Relaxed structures: SnSi7C6Ge2

The amount of Fe in SnSi7C6Ge2 was varied, by putting it in place of one Si atom (site 6 of 7) in cells of 32 and 16 atoms. In each cell the atoms and the lattice relaxed.

Fe substituting for Si (site 6 of 7) in SnSi7C6Ge2 (Pm), 7.14% Fe, spin-polarized, relaxed in PBEsol:
32
Lattice="0 -6.3915 0 5.8404 -3.1957 0.0466 -1.8592 -3.1957 11.1311" pbc="T T T"
C 5.758 -6.391 0.103
C 5.661 -3.196 0.101
Si 0.697 -4.819 0.601
Si 0.697 -1.572 0.601
Si 4.157 -6.391 1.071
Si 4.045 -3.196 1.095
Ge 1.035 -7.764 2.887
C 4.192 -6.391 2.926
Ge 1.035 -5.019 2.887
C 3.948 -9.587 3.024
Si 4.719 -8.003 3.771
Si 4.719 -4.78 3.771
Si 2.208 -3.196 3.752
Fe 2.558 -6.391 3.931
C 2.016 -9.587 5.637
C 4.869 -11.182 5.679
C 4.869 -7.993 5.679
C 1.974 -6.391 5.767
Si 2.941 -7.98 6.247
Si 0.058 -6.391 6.199
Si 2.941 -4.803 6.247
Si 0.039 -3.196 6.173
C 2.843 -8.005 8.117
C 0.138 -6.391 8.117
C 2.843 -4.778 8.117
C 0.146 -3.196 8.091
Si 1.062 -7.989 8.63
Si 1.062 -4.794 8.63
Sn 3.935 -9.587 9.01
Sn 3.91 -6.391 8.985
Ge 1.002 -8.025 11.004
Ge 1.002 -4.758 11.004

Fe substituting for Si (site 6 of 7) in SnSi7C6Ge2 (Pm), 14.3% Fe, spin-polarized, relaxed in PBEsol:
16
Lattice="0 -3.1741 0 -5.8148 0 -0.0008 1.9373 0 -11.1763" pbc="T T T"
C 1.87 0 -11.112
Si -3.122 -1.587 -10.524
Si 0.262 0 -10.167
C 0.206 0 -8.325
Ge -2.802 -1.587 -8.182
Si 0.735 -1.587 -7.45
Fe -1.411 0 -7.278
C 0.859 -1.587 -5.534
C -2.04 0 -5.451
Si -1.075 -1.587 -4.952
Si -3.939 0 -4.979
C -1.132 -1.587 -3.064
C -3.839 0 -3.061
Si -2.912 -1.587 -2.559
Sn -0.049 0 -2.176
Ge -2.941 -1.587 -0.189
